Crystal record: Li2PbMgP2O8 (P-3)

Li2PbMgP2O8 was modelled from Li2BaMgP2O8 (P-3) by replacing Ba by Pb.

Method
We optimised the atoms and lattice with plane-wave PBE in VASP, keeping the symmetry. We then ran the hybrid HSE06@PBE (GPAW) on the result. For comparison we relaxed it with the machine-learned potential SevenNet-0.

Computing times, on virtual CPUs of a shared server
Method | k-points | One run
PBE (VASP) | 5×5×3 | not given
HSE06@PBE (GPAW) | 3×3×2 | 98 s on 4 CPUs
SevenNet-0 | n/a | under 1 s on 1 CPU
One run is the wall time to compute the 14-atom cell from scratch, at fixed geometry with those k-points, plus any analysis of its bands, orbitals and charges, which differs between methods.

Spin-orbit coupling is left out of the properties listed below, though the crystal holds Pb. The formation energy's elemental references include orthorhombic P.

Structure
The crystal is trigonal (P-3). Its primitive cell in extended XYZ format, in Å:
14
Lattice="5.0528 0 0 -2.5264 4.3759 0 0 0 7.0463" pbc="T T T"
Li 2.526 1.459 1.737
Li 0 2.917 5.309
O 2.526 1.459 3.701
O 0 2.917 3.345
O 1.057 1.294 5.75
O 3.118 2.813 5.75
O 3.404 0.269 5.75
O 1.469 3.082 1.296
O -0.592 1.562 1.296
O -0.877 4.107 1.296
Mg 0 0 0
P 2.526 1.459 5.251
P 0 2.917 1.795
Pb 0 0 3.523

Properties
Property | Method and value
Band gap (eV) | PBE gives 4.85, HSE06@PBE gives 6.47
Formation energy (eV/atom) | PBE gives −2.337, SevenNet-0 gives −2.346
Volume per atom (Å³) | PBE gives 11.13, SevenNet-0 gives 11.20
Bulk modulus (GPa) | PBE gives 90, SevenNet-0 gives 84
Shear modulus (GPa) | PBE gives 50, SevenNet-0 gives 43
Debye temperature from elasticity (K) | PBE gives 486, SevenNet-0 gives 451

In PBE the gap is nearly direct; the valence edge is mainly O p; the conduction edge is mainly Pb p and O s.

Stability
At 0 K, PBE finds no imaginary vibration at the zone centre, though SevenNet-0 finds it unstable, with imaginary vibration at the zone centre (down to 38i cm⁻¹).